Relaxed structures: MgZn3O4

The amount of N in MgZn3O4 was varied, by putting it in place of one O atom (site 3 of 4) in cells of 32, 16 and 8 atoms. In each cell the atoms and the lattice relaxed.

N substituting for O (site 3 of 4) in MgZn3O4 (Pm), 6.25% N, spin-polarized, relaxed in PBEsol (VASP):
32
Lattice="-5.1817 0 5.6335 5.164 0 5.6171 5.1729 6.5267 -0.0082" pbc="T T T"
O 0.612 1.628 0.924
Zn 0.018 0 1.894
O 3.186 3.266 1.882
Mg 2.599 0 3.749
Mg -2.539 0 3.766
N 0.519 0 3.755
O 0.602 3.27 3.761
Mg 2.584 3.255 3.76
O 5.775 3.257 3.753
O -1.999 1.65 4.695
Zn -0.007 1.604 4.679
O 3.191 1.625 4.67
Zn 5.169 1.621 4.666
Zn -0.004 4.906 4.675
O 3.174 4.877 4.687
Zn 5.166 4.922 4.671
Zn 2.594 1.639 6.543
O 0.604 4.899 6.549
Zn 7.767 4.888 6.535
Zn -2.577 1.63 6.569
O 0.604 1.654 6.575
Zn 2.596 4.897 6.56
O 5.777 4.872 6.567
O -1.97 0 7.508
Zn 0.014 0 7.484
O 3.182 0 7.48
Zn 5.161 3.245 7.497
Zn -0.012 3.281 7.505
O 3.177 3.261 7.507
O 0.632 0 9.366
Mg 2.575 3.272 9.385
O 3.182 4.901 10.295

N substituting for O (site 3 of 4) in MgZn3O4 (Pm), 12.5% N, spin-polarized, relaxed in PBEsol (VASP):
16
Lattice="-5.1789 -3.262 0.0072 5.1789 -3.262 -0.0072 -0.0078 3.262 5.6286" pbc="T T T"
O 0.606 -4.91 0.939
Zn -2.577 -1.642 0.93
O 0.606 -1.614 0.939
Zn 2.602 -1.62 0.923
O -1.956 -3.262 1.873
Zn 0.028 -3.262 1.873
O 3.172 -3.262 1.863
Zn -0.007 0 1.912
Mg 2.627 0 3.746
O 0.609 -3.262 3.77
Mg -2.571 0 3.768
N 0.558 0 3.756
O -1.989 -1.637 4.69
Zn 0 -1.599 4.678
O 3.19 -1.625 4.683
Zn 0 1.599 4.678

N substituting for O (site 3 of 4) in MgZn3O4 (Pm), 25% N, relaxed in PBEsol (VASP):
8
Lattice="0 -3.1789 0 -5.2561 0 0.0029 0.0031 0 -5.6802" pbc="T T T"
O -4.643 -1.589 -4.751
Zn -2.64 -1.589 -4.757
O -1.998 0 -3.792
Zn 0 0 -3.741
N -4.645 0 -1.902
Mg -2.571 0 -1.9
Zn -0.008 -1.589 -0.953
O -1.99 -1.589 -0.917
